Relaxed structures: YbNi4As2

Films of YbNi4As2 with (001) faces were cut to different thicknesses. Each has the bulk's composition, and bare surfaces. The in-plane lattice was held at the bulk's, and all atoms relaxed.

YbNi4As2 (P42/mnm), relaxed in r2SCAN:
{"group": "P4_2/mnm", "cell": {"a": 7.209, "c": 3.7}, "sites": [["As", "4f", 0.2193, 0.7807, 0.5], ["Ni", "8i", 0.0858, 0.3449, 0.5], ["Yb", "2a", 0, 0, 0]]}

YbNi4As2 (P42/mnm), relaxed in PBEsol:
{"group": "P4_2/mnm", "cell": {"a": 7.14, "c": 3.699}, "sites": [["As", "4f", 0.2186, 0.7814, 0.5], ["Ni", "8i", 0.0872, 0.3455, 0.5], ["Yb", "2a", 0, 0, 0]]}

The (001) surface of YbNi4As2 (P42/mnm), 3.7 Å film, relaxed in r2SCAN:
14
Lattice="7.2091 0 0 0 7.2091 0 0 0 14.8498" pbc="T T F"
As 2.204 2.204 6.213
As 5.005 5.005 6.213
Yb 0 0 6.389
Ni 4.193 1.357 6.886
Ni 5.852 3.016 6.886
Ni 1.357 4.193 6.886
Ni 3.016 5.852 6.886
Ni 2.248 0.589 7.964
Ni 0.589 2.248 7.964
Ni 6.62 4.962 7.964
Ni 4.962 6.62 7.964
Yb 3.605 3.605 8.461
As 5.809 1.4 8.636
As 1.4 5.809 8.636

The (001) surface of YbNi4As2 (P42/mnm), 3.7 Å film, relaxed in PBEsol:
14
Lattice="7.1401 0 0 0 7.1401 0 0 0 14.8498" pbc="T T F"
As 2.181 2.181 6.213
As 4.959 4.959 6.213
Yb 0 0 6.426
Ni 4.169 1.319 6.85
Ni 5.821 2.972 6.85
Ni 1.319 4.169 6.85
Ni 2.972 5.821 6.85
Ni 2.251 0.598 7.999
Ni 0.598 2.251 7.999
Ni 6.542 4.889 7.999
Ni 4.889 6.542 7.999
Yb 3.57 3.57 8.424
As 5.751 1.389 8.637
As 1.389 5.751 8.637

The (001) surface of YbNi4As2 (P42/mnm), 5.5 Å film, relaxed in r2SCAN:
21
Lattice="7.2091 0 0 0 7.2091 0 0 0 16.6995" pbc="T T F"
Yb 0 0 6.328
As 2.029 2.029 6.383
As 5.18 5.18 6.383
Ni 4.162 1.151 6.735
Ni 6.058 3.047 6.735
Ni 1.151 4.162 6.735
Ni 3.047 6.058 6.735
Ni 2.405 0.646 8.35
As 5.73 1.479 8.35
Ni 0.646 2.405 8.35
Yb 3.605 3.605 8.35
Ni 6.563 4.805 8.35
As 1.479 5.73 8.35
Ni 4.805 6.563 8.35
Ni 4.162 1.151 9.964
Ni 6.058 3.047 9.964
Ni 1.151 4.162 9.964
Ni 3.047 6.058 9.964
As 2.029 2.029 10.317
As 5.18 5.18 10.317
Yb 0 0 10.371

The (001) surface of YbNi4As2 (P42/mnm), 5.5 Å film, relaxed in PBEsol:
21
Lattice="7.1401 0 0 0 7.1401 0 0 0 16.6995" pbc="T T F"
Yb 0 0 6.346
As 2.012 2.012 6.381
As 5.128 5.128 6.381
Ni 4.145 1.132 6.708
Ni 6.008 2.995 6.708
Ni 1.132 4.145 6.708
Ni 2.995 6.008 6.708
Ni 2.405 0.658 8.35
As 5.683 1.458 8.35
Ni 0.658 2.405 8.35
Yb 3.57 3.57 8.35
Ni 6.483 4.735 8.35
As 1.458 5.683 8.35
Ni 4.735 6.483 8.35
Ni 4.145 1.132 9.991
Ni 6.008 2.995 9.991
Ni 1.132 4.145 9.991
Ni 2.995 6.008 9.991
As 2.012 2.012 10.319
As 5.128 5.128 10.319
Yb 0 0 10.353

The (001) surface of YbNi4As2 (P42/mnm), 7.4 Å film, relaxed in r2SCAN:
28
Lattice="7.2091 0 0 0 7.2091 0 0 0 18.5493" pbc="T T F"
Yb 0 0 6.364
As 2.007 2.007 6.356
As 5.202 5.202 6.356
Ni 4.168 1.148 6.72
Ni 6.061 3.041 6.72
Ni 1.148 4.168 6.72
Ni 3.041 6.061 6.72
Yb 3.605 3.605 8.195
Ni 2.444 0.631 8.372
As 5.693 1.516 8.367
Ni 0.631 2.444 8.372
Ni 6.578 4.765 8.372
As 1.516 5.693 8.367
Ni 4.765 6.578 8.372
Ni 4.235 1.16 10.178
As 2.088 2.088 10.182
Ni 6.049 2.974 10.178
Ni 1.16 4.235 10.178
As 5.121 5.121 10.182
Ni 2.974 6.049 10.178
Yb 0 0 10.355
Ni 2.456 0.564 11.829
Ni 0.564 2.456 11.829
Ni 6.645 4.753 11.829
Ni 4.753 6.645 11.829
As 5.612 1.597 12.193
Yb 3.605 3.605 12.185
As 1.597 5.612 12.193

The (001) surface of YbNi4As2 (P42/mnm), 7.4 Å film, relaxed in PBEsol:
28
Lattice="7.1401 0 0 0 7.1401 0 0 0 18.5493" pbc="T T F"
Yb 0 0 6.381
As 1.992 1.992 6.361
As 5.148 5.148 6.361
Ni 4.149 1.132 6.696
Ni 6.009 2.991 6.696
Ni 1.132 4.149 6.696
Ni 2.991 6.009 6.696
Yb 3.57 3.57 8.206
Ni 2.436 0.638 8.369
As 5.644 1.496 8.37
Ni 0.638 2.436 8.369
Ni 6.502 4.705 8.369
As 1.496 5.644 8.37
Ni 4.705 6.502 8.369
Ni 4.208 1.134 10.181
As 2.074 2.074 10.179
Ni 6.006 2.932 10.181
Ni 1.134 4.208 10.181
As 5.066 5.066 10.179
Ni 2.932 6.006 10.181
Yb 0 0 10.343
Ni 2.439 0.579 11.853
Ni 0.579 2.439 11.853
Ni 6.561 4.702 11.853
Ni 4.702 6.561 11.853
As 5.562 1.578 12.188
Yb 3.57 3.57 12.169
As 1.578 5.562 12.188

The (001) surface of YbNi4As2 (P42/mnm), 9.2 Å film, relaxed in r2SCAN:
35
Lattice="7.2091 0 0 0 7.2091 0 0 0 20.399" pbc="T T F"
Yb 0 0 6.371
As 2.012 2.012 6.382
As 5.198 5.198 6.382
Ni 4.163 1.151 6.715
Ni 6.058 3.046 6.715
Ni 1.151 4.163 6.715
Ni 3.046 6.058 6.715
Yb 3.605 3.605 8.252
Ni 2.436 0.629 8.364
As 5.671 1.539 8.357
Ni 0.629 2.436 8.364
Ni 6.58 4.773 8.364
As 1.539 5.671 8.357
Ni 4.773 6.58 8.364
Yb 0 0 10.2
Ni 4.226 1.112 10.2
As 2.048 2.048 10.2
Ni 6.097 2.984 10.2
Ni 1.112 4.226 10.2
As 5.161 5.161 10.2
Ni 2.984 6.097 10.2
Ni 2.436 0.629 12.035
As 5.671 1.539 12.042
Ni 0.629 2.436 12.035
Ni 6.58 4.773 12.035
As 1.539 5.671 12.042
Ni 4.773 6.58 12.035
Yb 3.605 3.605 12.147
Ni 4.163 1.151 13.684
Ni 6.058 3.046 13.684
Ni 1.151 4.163 13.684
Ni 3.046 6.058 13.684
Yb 0 0 14.028
As 2.012 2.012 14.017
As 5.198 5.198 14.017

The (001) surface of YbNi4As2 (P42/mnm), 9.2 Å film, relaxed in PBEsol:
35
Lattice="7.1401 0 0 0 7.1401 0 0 0 20.399" pbc="T T F"
Yb 0 0 6.395
As 1.998 1.998 6.38
As 5.142 5.142 6.38
Ni 4.146 1.135 6.69
Ni 6.005 2.994 6.69
Ni 1.135 4.146 6.69
Ni 2.994 6.005 6.69
Yb 3.57 3.57 8.262
Ni 2.431 0.637 8.359
As 5.623 1.518 8.364
Ni 0.637 2.431 8.359
Ni 6.503 4.71 8.359
As 1.518 5.623 8.364
Ni 4.71 6.503 8.359
Yb 0 0 10.2
Ni 4.194 1.098 10.2
As 2.03 2.03 10.2
Ni 6.042 2.946 10.2
Ni 1.098 4.194 10.2
As 5.11 5.11 10.2
Ni 2.946 6.042 10.2
Ni 2.431 0.637 12.04
As 5.623 1.518 12.035
Ni 0.637 2.431 12.04
Ni 6.503 4.71 12.04
As 1.518 5.623 12.035
Ni 4.71 6.503 12.04
Yb 3.57 3.57 12.137
Ni 4.146 1.135 13.709
Ni 6.005 2.994 13.709
Ni 1.135 4.146 13.709
Ni 2.994 6.005 13.709
Yb 0 0 14.004
As 1.998 1.998 14.019
As 5.142 5.142 14.019
